MoTi3NbN5 (I4mm)

This crystal was modelled from HfTi3NbN5 (I4mm; itself made from TiN by substitution) by replacing Hf by Mo.

Method
Structure relaxed by r2SCAN in the program VASP. Relaxed separately: PBEsol (VASP), the machine-learned potential PET-OMat-S and LAK (VASP).

Computing times, on virtual CPUs of a shared Intel Xeon server
Method | k-points | One run
r2SCAN (VASP) | 10×10×10 | 6.2 min on 2 CPUs
PBEsol (VASP) | 10×10×10 | 5 min on 1 CPU
LAK (VASP) | 10×10×10 | 2.8 min on 6 CPUs
PET-OMat-S | n/a | under 1 s on 1 CPU
One run is the wall time to compute the 10-atom cell from scratch, at fixed geometry with those k-points, plus any analysis of its bands, orbitals and charges, which differs between methods.

A machine-learned potential finds that this structure, once disturbed, distorts and gains at least 20 meV per atom. The density of states is a broadened average over interpolated bands, and can be 20% or more from the value at the Fermi level itself.

Properties
Method | Formation energy (eV/atom) | Volume per atom (Å³) | Density of states at E_F (states/eV per atom)
r2SCAN | −1.460 | 9.92 | 0.47
PBEsol | −1.479 | 9.69 | 0.47
PET-OMat-S | −1.282 | 10.05 | n/a
LAK | −1.334 | 10.20 | 0.50

It has no band gap in r2SCAN, and the states at the Fermi level are mainly Ti d and Mo d.

Stability
At 0 K, PET-OMat-S finds it unstable, with imaginary vibration at the zone centre (down to 36i cm⁻¹).

Structure
The crystal is tetragonal, I4mm (No. 107), with a = 3.033 Å, c = 21.567 Å. Its sites are N 2a (0, 0, 0.0959), 2a (0, 0, 0.7019), 2a (0, 0, 0.2976), 2a (0, 0, 0.9033), 2a (0, 0, 0.5004); Ti 2a (0, 0, 0.0010), 2a (0, 0, 0.6001), 2a (0, 0, 0.8064); Nb 2a (0, 0, 0.1957); Mo 2a (0, 0, 0.3977).